Crystal record: CaLa2Se3 (P-3m1)

CaLa2Se3 was built from BaLa2Se3 (P-3m1) by replacing Ba by Ca.

Method
Our DFT code relaxed the cell in r2SCAN, with our DFT code's soft PAW datasets, plane waves to 500 eV, Gaussian smearing of 0.1 eV. A copy was also relaxed with the hybrid HSE06 (our DFT code).

Computing times, on virtual CPUs of a shared AMD EPYC server
Method | k-points | One run
r2SCAN (our DFT code) | 11×11×4 | 50 s on 1 CPU
MS0 (VASP) | 11×11×4 | not given
r2SCAN+SOC (our DFT code) | 11×11×4 | 67 s on 2 CPUs
HSE06 (our DFT code) | 9×9×3 | 44 s on 6 CPUs
One run is the wall time to compute the 6-atom cell from scratch, at fixed geometry with those k-points, plus any analysis of its bands, orbitals and charges, which differs between methods.

The plasma energy is the unscreened one, from the bands' slopes on the Fermi surface, which was sampled on a fine grid of its own, and not on the k-mesh. It is not the plasmon's energy, which is shifted by transitions between bands. Among metals that have been measured, Drude fits to optical data mostly come within 10% of such values for simple and noble metals. They are up to about 40% lower for transition metals and their compounds, and lower still for strongly correlated ones. The mean over directions is a root mean square, and can be far from the value in any one direction: here the values in the basal plane and along c differ by a factor of up to 2.5. The resistivity is only the part that phonons cause in a perfect, ordered crystal, by the Boltzmann equation with harmonic phonons and no thermal expansion. In tests, half of 74 compounds measured 1.1 to 2 times r2SCAN's value, or 1.2 to 2.1 times PBEsol's, in part from their defects. A quarter measured more, carbides often several times as much, and a few about a third less than was computed. The mean over directions is the inverse of the mean conductivity, and is near a polycrystal's value. HSE06 tends to make a metal's bands too wide and its moments too large, so a GGA is often nearer to measurement.

Structure
The crystal is trigonal (P-3m1). Its primitive cell in POSCAR format:
CaLa2Se3
1.0
4.2748 0 0
-2.1374 3.7021 0
0 0 10.5324
Se Ca La
3 1 2
Direct
0 0 0.5
0.3333 0.6667 0.8418
0.6667 0.3333 0.1582
0 0 0
0.3333 0.6667 0.3382
0.6667 0.3333 0.6618

Stability
At 0 K, r2SCAN finds no imaginary vibration in a supercell of 192 atoms.

Properties
Method | Formation energy (eV/atom) | Volume per atom (Å³) | Resistivity from phonons at 300 K (mean over directions), in μΩ cm | Drude plasma energy (mean over directions), in eV
r2SCAN | −2.260 | 27.78 | 48.0 | 3.10
HSE06 | −2.191 | 27.59 | n/a | n/a

It has no band gap in r2SCAN. It has none in HSE06 either. PBEsol in our DFT code disagrees on the resistivity from phonons at 300 K (mean over directions), giving 32.6 μΩ cm.